Relaxed structures: Pd

In pure Pd, a fraction x of the Pd atoms was replaced by Pt. Every composition used one cell of 4 atoms, and the atoms and the lattice relaxed.

Pd3Pt (Pm-3m), relaxed in PBE (CP2K):
{"group": "Pm-3m", "cell": {"a": 3.956}, "sites": [["Pd", "3c", 0, 0.5, 0.5], ["Pt", "1a", 0, 0, 0]]}
